Relaxed structures: In2GaAlN4

The amount of O in In2GaAlN4 was varied, by putting it in place of one N atom (next to 2 Ga and 2 In) in cells of 48, 32 and 16 atoms. In each cell the atoms and the lattice relaxed.

O substituting for N (next to 2 Ga and 2 In) in In2GaAlN4 (Amm2), 4.17% O, relaxed in r2SCAN:
{"group": "C2", "cell": {"a": 14.86, "b": 9.534, "c": 9.392, "beta": 108.48}, "sites": [["Al", "4c", 0.083, 0.9176, 0.4165], ["Al", "4c", 0.0833, 0.4173, 0.9166], ["Al", "4c", 0.25, 0.4176, 0.7504], ["Ga", "4c", 0.0836, 0.4164, 0.4174], ["Ga", "4c", 0.0868, 0.9114, 0.9131], ["Ga", "4c", 0.25, 0.9163, 0.7489], ["In", "4c", 0.0829, 0.6659, 0.1661], ["In", "4c", 0.0833, 0.1672, 0.6653], ["In", "4c", 0.0835, 0.6664, 0.6666], ["In", "4c", 0.0852, 0.1701, 0.1704], ["In", "4c", 0.2493, 0.6665, 0.9994], ["In", "4c", 0.25, 0.6669, 0.5002], ["N", "2a", 0, 0.521, 0], ["N", "2b", 0, 0.0216, 0.5], ["N", "2b", 0, 0.5259, 0.5], ["N", "4c", 0.0018, 0.8102, 0.2526], ["N", "4c", 0.0023, 0.3089, 0.7542], ["N", "4c", 0.1644, 0.8096, 0.579], ["N", "4c", 0.1648, 0.3089, 0.0788], ["N", "4c", 0.1656, 0.0219, 0.3313], ["N", "4c", 0.1665, 0.5215, 0.8334], ["N", "4c", 0.1667, 0.5261, 0.3336], ["N", "4c", 0.1668, 0.0269, 0.8332], ["N", "4c", 0.1676, 0.8103, 0.0868], ["N", "4c", 0.1692, 0.3097, 0.5875], ["O", "2a", 0, 0.0239, 0]]}

O substituting for N (next to 2 Ga and 2 In) in In2GaAlN4 (Amm2), 4.17% O, relaxed in PBEsol:
{"group": "C2", "cell": {"a": 14.863, "b": 9.506, "c": 9.393, "beta": 108.5}, "sites": [["Al", "4c", 0.083, 0.9177, 0.4166], ["Al", "4c", 0.0833, 0.4175, 0.9165], ["Al", "4c", 0.2499, 0.4177, 0.7503], ["Ga", "4c", 0.0836, 0.4164, 0.4174], ["Ga", "4c", 0.0869, 0.9114, 0.913], ["Ga", "4c", 0.25, 0.4163, 0.2511], ["In", "4c", 0.0829, 0.6659, 0.1661], ["In", "4c", 0.0833, 0.1672, 0.6653], ["In", "4c", 0.0835, 0.6664, 0.6665], ["In", "4c", 0.0852, 0.1702, 0.1705], ["In", "4c", 0.2493, 0.6665, 0.9994], ["In", "4c", 0.25, 0.6668, 0.5002], ["N", "2a", 0, 0.5213, 0], ["N", "2b", 0, 0.022, 0.5], ["N", "2b", 0, 0.5261, 0.5], ["N", "4c", 0.0018, 0.8099, 0.2524], ["N", "4c", 0.0022, 0.3086, 0.7539], ["N", "4c", 0.1646, 0.8093, 0.5793], ["N", "4c", 0.165, 0.3087, 0.079], ["N", "4c", 0.1656, 0.0221, 0.3313], ["N", "4c", 0.1665, 0.5218, 0.8333], ["N", "4c", 0.1667, 0.5262, 0.3336], ["N", "4c", 0.1669, 0.0272, 0.8331], ["N", "4c", 0.1675, 0.81, 0.0866], ["N", "4c", 0.169, 0.3094, 0.5872], ["O", "2a", 0, 0.0241, 0]]}

O substituting for N (next to 2 Ga and 2 In) in In2GaAlN4 (Amm2), 6.25% O, relaxed in r2SCAN:
{"group": "Imm2", "cell": {"a": 6.64, "b": 13.307, "c": 9.544}, "sites": [["Al", "4d", 0, 0.1257, 0.5015], ["Al", "4d", 0, 0.3753, 0.5008], ["Ga", "4d", 0, 0.1244, 0.0001], ["Ga", "4d", 0, 0.3697, 0.9947], ["In", "4c", 0.2465, 0, 0.7527], ["In", "4c", 0.2489, 0.5, 0.7499], ["In", "8e", 0.2491, 0.2501, 0.75], ["N", "2a", 0, 0, 0.11], ["N", "2a", 0, 0, 0.6056], ["N", "2b", 0, 0.5, 0.6048], ["N", "4d", 0, 0.2496, 0.1101], ["N", "4d", 0, 0.2504, 0.6049], ["N", "8e", 0.2437, 0.3749, 0.3924], ["N", "8e", 0.2446, 0.1245, 0.3939], ["O", "2b", 0, 0.5, 0.1049]]}

O substituting for N (next to 2 Ga and 2 In) in In2GaAlN4 (Amm2), 6.25% O, relaxed in PBEsol:
{"group": "Imm2", "cell": {"a": 6.64, "b": 13.311, "c": 9.515}, "sites": [["Al", "4d", 0, 0.1257, 0.5015], ["Al", "4d", 0, 0.3753, 0.5009], ["Ga", "4d", 0, 0.1244, 0], ["Ga", "4d", 0, 0.3696, 0.9947], ["In", "4c", 0.2462, 0, 0.7528], ["In", "4c", 0.2489, 0.5, 0.7499], ["In", "8e", 0.2491, 0.2501, 0.75], ["N", "2a", 0, 0, 0.1101], ["N", "2a", 0, 0, 0.6058], ["N", "2b", 0, 0.5, 0.6051], ["N", "4d", 0, 0.2495, 0.1103], ["N", "4d", 0, 0.2504, 0.6052], ["N", "8e", 0.2441, 0.3748, 0.3921], ["N", "8e", 0.2449, 0.1245, 0.3935], ["O", "2b", 0, 0.5, 0.1054]]}

O substituting for N (next to 2 Ga and 2 In) in In2GaAlN4 (Amm2), 12.5% O, relaxed in r2SCAN:
16
Lattice="-6.6759 0 0 0 -6.6324 0 -3.338 -3.3162 4.79" pbc="T T T"
Al -6.682 -3.316 0.021
Al -3.332 -3.316 0.021
O -5.007 -6.632 0.975
N -5.007 -3.316 1.021
N -1.669 -3.316 1.007
N -1.669 -6.632 1.062
In -5.007 -8.29 2.413
In -8.345 -4.963 2.402
In -5.007 -4.975 2.413
In -8.345 -1.669 2.402
N -6.682 -8.251 3.771
N -3.332 -8.251 3.771
N -6.682 -5.013 3.771
N -3.332 -5.013 3.771
Ga -6.617 -3.316 4.748
Ga -3.397 -3.316 4.748

O substituting for N (next to 2 Ga and 2 In) in In2GaAlN4 (Amm2), 12.5% O, relaxed in PBEsol:
16
Lattice="-6.6801 0 0 0 -6.6335 0 -3.34 -3.3168 4.7734" pbc="T T T"
Al -6.687 -3.317 0.021
Al -3.334 -3.317 0.021
O -5.01 -6.634 0.978
N -5.01 -3.317 1.019
N -1.67 -3.317 1.005
N -1.67 -6.634 1.061
In -5.01 -8.294 2.407
In -8.35 -4.964 2.393
In -5.01 -4.973 2.407
In -8.35 -1.67 2.393
N -6.687 -8.255 3.754
N -3.334 -8.255 3.754
N -6.687 -5.012 3.754
N -3.334 -5.012 3.754
Ga -6.621 -3.317 4.733
Ga -3.399 -3.317 4.733
